Relaxed structures: Cd2ZnSSe2

One point defect at a time was put into Cd2ZnSSe2: Se vacancy (site 2 of 4); H interstitial. The perfect cell has 36 atoms. Its lattice was held, and the atoms relaxed.

Cd2ZnSSe2 (P3m1), relaxed in r2SCAN+D3(BJ)-ATM:
{"group": "P3m1", "cell": {"a": 4.128, "c": 20.557}, "sites": [["Cd", "1b", "1/3", "2/3", 0.1808], ["Cd", "1b", "1/3", "2/3", 0.5006], ["Cd", "1b", "1/3", "2/3", 0.8234], ["Cd", "1c", "2/3", "1/3", 0.002], ["S", "1b", "1/3", "2/3", 0.624], ["S", "1c", "2/3", "1/3", 0.4587], ["Se", "1b", "1/3", "2/3", 0.3089], ["Se", "1b", "1/3", "2/3", 0.951], ["Se", "1c", "2/3", "1/3", 0.1296], ["Se", "1c", "2/3", "1/3", 0.7729], ["Zn", "1c", "2/3", "1/3", 0.3457], ["Zn", "1c", "2/3", "1/3", 0.6542]]}

A neutral Se vacancy (site 2 of 4) in Cd2ZnSSe2 (P3m1), 36-atom cell, relaxed in r2SCAN:
{"group": "P31m", "cell": {"a": 7.186, "c": 20.617}, "sites": [["Cd", "1a", 0, 0, 0.0341], ["Cd", "2b", "1/3", "2/3", 0.0034], ["Cd", "3c", 0, 0.2737, 0.1679], ["Cd", "3c", 0, 0.3276, 0.8304], ["Cd", "3c", 0, 0.3376, 0.498], ["S", "1a", 0, 0, 0.4575], ["S", "2b", "1/3", "2/3", 0.4515], ["S", "3c", 0, 0.3355, 0.6236], ["Se", "1a", 0, 0, 0.7744], ["Se", "2b", "1/3", "2/3", 0.1327], ["Se", "2b", "1/3", "2/3", 0.7791], ["Se", "3c", 0, 0.313, 0.9606], ["Se", "3c", 0, 0.3254, 0.2993], ["Zn", "1a", 0, 0, 0.3442], ["Zn", "1a", 0, 0, 0.6545], ["Zn", "2b", "1/3", "2/3", 0.336], ["Zn", "2b", "1/3", "2/3", 0.6579]]}

A neutral Se vacancy (site 2 of 4) in Cd2ZnSSe2 (P3m1), 36-atom cell, relaxed in PBEsol:
{"group": "P31m", "cell": {"a": 7.128, "c": 20.452}, "sites": [["Cd", "1a", 0, 0, 0.0371], ["Cd", "2b", "1/3", "2/3", 0.003], ["Cd", "3c", 0, 0.2722, 0.1669], ["Cd", "3c", 0, 0.3268, 0.8312], ["Cd", "3c", 0, 0.338, 0.4979], ["S", "1a", 0, 0, 0.4578], ["S", "2b", "1/3", "2/3", 0.4512], ["S", "3c", 0, 0.3357, 0.6236], ["Se", "1a", 0, 0, 0.7745], ["Se", "2b", "1/3", "2/3", 0.1324], ["Se", "2b", "1/3", "2/3", 0.7798], ["Se", "3c", 0, 0.3103, 0.9614], ["Se", "3c", 0, 0.3248, 0.2984], ["Zn", "1a", 0, 0, 0.3441], ["Zn", "1a", 0, 0, 0.6541], ["Zn", "2b", "1/3", "2/3", 0.3353], ["Zn", "2b", "1/3", "2/3", 0.658]]}

A neutral Se vacancy (site 2 of 4) in Cd2ZnSSe2 (P3m1), 36-atom cell, relaxed in r2SCAN+D3(BJ)-ATM:
{"group": "P31m", "cell": {"a": 7.151, "c": 20.557}, "sites": [["Cd", "1a", 0, 0, 0.0359], ["Cd", "2b", "1/3", "2/3", 0.0034], ["Cd", "3c", 0, 0.2717, 0.1675], ["Cd", "3c", 0, 0.3271, 0.8309], ["Cd", "3c", 0, 0.3381, 0.498], ["S", "1a", 0, 0, 0.4575], ["S", "2b", "1/3", "2/3", 0.451], ["S", "3c", 0, 0.3356, 0.6236], ["Se", "1a", 0, 0, 0.7742], ["Se", "2b", "1/3", "2/3", 0.1327], ["Se", "2b", "1/3", "2/3", 0.7792], ["Se", "3c", 0, 0.3114, 0.961], ["Se", "3c", 0, 0.3251, 0.2988], ["Zn", "1a", 0, 0, 0.3442], ["Zn", "1a", 0, 0, 0.6542], ["Zn", "2b", "1/3", "2/3", 0.3355], ["Zn", "2b", "1/3", "2/3", 0.658]]}

A neutral H interstitial in Cd2ZnSSe2 (P3m1), 36-atom cell, relaxed in r2SCAN:
37
Lattice="0 7.1857 0 -6.223 -3.5928 0 0 0 20.6168" pbc="T T T"
Cd -2.042 -1.066 0.172
Cd -4.072 2.525 0.171
H -6.163 -3.038 1.735
Se -6.165 -1.655 2.392
Se -4.106 2.279 2.787
Se -2.003 5.874 2.788
Cd -6.167 0.959 3.833
Cd -2.048 1.098 3.85
Cd -4.059 4.689 3.85
Se -4.102 -2.369 6.464
Se -6.167 1.22 6.492
Se -2.008 1.224 6.464
Zn -6.167 -1.161 7.235
Zn -4.096 2.419 7.224
Zn -2.014 6.012 7.224
S -2.024 -1.169 9.546
S -4.086 2.424 9.546
S -6.167 -1.177 9.551
Cd -6.167 1.224 10.382
Cd -2.017 1.224 10.401
Cd -4.093 4.816 10.401
S -4.097 -2.347 12.937
S -6.167 1.239 12.925
S -2.014 1.246 12.937
Zn -2.017 -1.152 13.523
Zn -4.095 2.441 13.524
Zn -6.167 -1.148 13.56
Se -6.168 -1.146 16.019
Se -2.019 -1.145 15.965
Se -4.092 2.449 15.966
Cd -2.04 1.237 16.999
Cd -6.167 1.271 16.992
Cd -4.072 4.831 16.999
Se -4.036 -2.31 19.636
Se -2.077 1.283 19.635
Se -6.169 1.444 19.63
Cd -6.168 -1.011 20.329

A neutral H interstitial in Cd2ZnSSe2 (P3m1), 36-atom cell, relaxed in PBEsol:
37
Lattice="0 7.1284 0 -6.1734 -3.5642 0 0 0 20.4521" pbc="T T T"
Cd -2.026 -1.062 0.171
Cd -4.038 2.502 0.172
H -6.114 -3.069 1.766
Se -6.115 -1.64 2.367
Se -4.079 2.289 2.767
Se -1.979 5.853 2.766
Cd -6.116 0.961 3.788
Cd -2.03 1.122 3.817
Cd -4.026 4.686 3.817
Se -6.117 1.202 6.423
Se -1.993 1.212 6.412
Se -4.068 4.776 6.412
Zn -6.118 -1.156 7.175
Zn -4.064 2.395 7.158
Zn -1.998 5.959 7.159
S -6.118 -1.169 9.48
S -4.056 2.401 9.47
S -2.006 5.965 9.47
Cd -6.118 1.212 10.303
Cd -2.003 1.211 10.317
Cd -4.06 4.775 10.317
S -4.065 -2.33 12.832
S -6.119 1.228 12.823
S -1.999 1.234 12.832
Zn -6.119 -1.141 13.442
Zn -2.002 -1.144 13.405
Zn -4.062 2.421 13.405
Se -2.004 -1.137 15.839
Se -4.06 2.427 15.839
Se -6.119 -1.142 15.892
Cd -2.024 1.225 16.87
Cd -6.119 1.257 16.858
Cd -4.04 4.79 16.869
Se -4.006 -2.295 19.483
Se -2.059 1.27 19.483
Se -6.118 1.436 19.473
Cd -6.119 -1 20.177

A neutral H interstitial in Cd2ZnSSe2 (P3m1), 36-atom cell, relaxed in r2SCAN+D3(BJ)-ATM:
37
Lattice="0 7.1508 0 -6.1927 -3.5754 0 0 0 20.5567" pbc="T T T"
Cd -2.028 -1.053 0.2
Cd -4.052 2.523 0.2
H -6.137 -3.057 1.679
Se -6.137 -1.673 2.356
Se -4.09 2.252 2.799
Se -1.992 5.828 2.799
Cd -6.137 0.888 3.811
Cd -2.021 1.089 3.839
Cd -4.061 4.664 3.839
Se -4.085 -2.349 6.444
Se -1.997 1.226 6.445
Se -6.138 1.22 6.461
Zn -6.138 -1.144 7.213
Zn -4.079 2.413 7.195
Zn -2.004 5.988 7.195
S -6.137 -1.165 9.523
S -2.015 -1.158 9.513
S -4.068 2.417 9.512
Cd -6.137 1.224 10.354
Cd -2.009 1.223 10.371
Cd -4.073 4.798 10.371
S -4.077 -2.331 12.9
S -6.137 1.237 12.89
S -2.003 1.244 12.9
Zn -6.137 -1.138 13.524
Zn -2.007 -1.142 13.482
Zn -4.074 2.434 13.483
Se -2.009 -1.137 15.917
Se -4.071 2.438 15.917
Se -6.136 -1.14 15.977
Cd -2.032 1.231 16.961
Cd -6.137 1.268 16.951
Cd -4.048 4.806 16.961
Se -4.005 -2.295 19.584
Se -2.075 1.28 19.584
Se -6.136 1.455 19.576
Cd -6.136 -0.996 20.254
